Relaxed structures: GeP

Biaxial strain was applied to a sheet of GeP in its plane. Positive strain is tensile. Only the atoms relaxed in the strained cells.

A sheet of GeP, -2.4% biaxial strain in its plane, relaxed in PBEsol (GPAW):
12
Lattice="0.595 -3.483 0 9.8693 3.4784 0 0 0 17.9563" pbc="T T F"
P 7.856 1.342 6.447
P 4.935 -0.949 7.155
P 0.876 0.15 7.273
Ge 7.185 -0.565 7.601
Ge 9.668 1.652 7.878
Ge 4.297 0.734 8.642
Ge 2.028 0.346 9.315
Ge 7.12 -0.576 10.079
Ge 9.604 1.641 10.355
P 5.449 0.931 10.684
P 1.985 -1.453 10.801
P 8.932 -0.266 11.509

A sheet of GeP, -1.2% biaxial strain in its plane, relaxed in PBEsol (GPAW):
12
Lattice="0.6024 -3.5258 0 9.9906 3.5212 0 0 0 17.9563" pbc="T T F"
P 7.939 1.356 6.473
P 5.013 -0.958 7.183
P 0.861 0.147 7.268
Ge 7.272 -0.572 7.616
Ge 9.785 1.672 7.869
Ge 4.352 0.743 8.657
Ge 2.05 0.35 9.299
Ge 7.21 -0.583 10.087
Ge 9.724 1.661 10.34
P 5.541 0.947 10.688
P 1.992 -1.474 10.774
P 9.056 -0.267 11.483

A sheet of GeP, +1.2% biaxial strain in its plane, relaxed in PBEsol (GPAW):
12
Lattice="0.617 -3.6114 0 10.2333 3.6067 0 0 0 17.9563" pbc="T T F"
P 8.105 1.385 6.523
P 5.166 -0.976 7.234
P 0.83 0.142 7.261
Ge 7.442 -0.587 7.642
Ge 10.015 1.711 7.855
Ge 4.465 0.763 8.686
Ge 2.092 0.357 9.27
Ge 7.393 -0.595 10.101
Ge 9.966 1.703 10.314
P 2.009 -1.515 10.722
P 5.728 0.979 10.695
P 9.303 -0.269 11.434

A sheet of GeP, +2.4% biaxial strain in its plane, relaxed in PBEsol (GPAW):
12
Lattice="0.6243 -3.6543 0 10.3547 3.6495 0 0 0 17.9563" pbc="T T F"
P 8.188 1.399 6.548
P 5.241 -0.985 7.258
P 0.814 0.139 7.258
Ge 7.526 -0.595 7.654
Ge 10.13 1.731 7.849
Ge 4.523 0.773 8.699
Ge 2.112 0.361 9.257
Ge 7.484 -0.602 10.108
Ge 10.089 1.724 10.302
P 2.019 -1.536 10.699
P 5.822 0.995 10.698
P 9.426 -0.27 11.408
